Relaxed structures: Al3N2P

In Al3N2P, a fraction x of the P atoms was replaced by As. Every composition used one cell of 12 atoms with 2 of these sites, and the atoms and the lattice relaxed.

Al6N4AsP (Cm), relaxed in PBE (VASP):
{"group": "Cm", "cell": {"a": 5.812, "b": 10.225, "c": 5.812, "beta": 109.51}, "sites": [["Al", "2a", 0.0375, 0.5, 0.9516], ["Al", "2a", 0.0483, 0, 0.4629], ["Al", "4b", 0.479, 0.196, 0.5198], ["Al", "4b", 0.4828, 0.3093, 0.0182], ["As", "2a", 0.1204, 0.5, 0.3799], ["N", "4b", 0.1245, 0.3246, 0.8754], ["N", "4b", 0.1245, 0.1737, 0.3753], ["P", "2a", 0.122, 0, 0.8782]]}

Al3N2As (Cm), relaxed in PBE (VASP):
{"group": "Cm", "cell": {"a": 5.84, "b": 10.361, "c": 3.298, "beta": 124.38}, "sites": [["Al", "2a", 0.1058, 0.5, 0.1056], ["Al", "4b", 0.4573, 0.3036, 0.9574], ["As", "2a", 0.2365, 0, 0.2363], ["N", "4b", 0.2465, 0.3234, 0.2467]]}
